Relaxed structures: ZnS

The crystal structure of ZnS was changed from P63mc (form 1) to P63mc (form 2) or zinc blende. The composition was held, and the atoms and the lattice relaxed within each structure's symmetry.

ZnS (P63mc), started as P63mc (form 1), relaxed in WC (SIESTA):
{"group": "P6_3mc", "cell": {"a": 3.782, "c": 43.239}, "sites": [["S", "2a", 0, 0, 0.1965], ["S", "2a", 0, 0, 0.4107], ["S", "2b", "1/3", "2/3", 0.0536], ["S", "2b", "1/3", "2/3", 0.2679], ["S", "2b", "1/3", "2/3", 0.4821], ["S", "2b", "1/3", "2/3", 0.6251], ["S", "2b", "1/3", "2/3", 0.8393], ["Zn", "2a", 0, 0, 0.1429], ["Zn", "2a", 0, 0, 0.3571], ["Zn", "2b", "1/3", "2/3", 0.2143], ["Zn", "2b", "1/3", "2/3", 0.4285], ["Zn", "2b", "1/3", "2/3", 0.5715], ["Zn", "2b", "1/3", "2/3", 0.7857], ["Zn", "2b", "1/3", "2/3", 0]]}

ZnS (F-43m), relaxed in WC (SIESTA):
{"group": "F-43m", "cell": {"a": 5.349}, "sites": [["S", "4c", 0.25, 0.25, 0.25], ["Zn", "4a", 0, 0, 0]]}
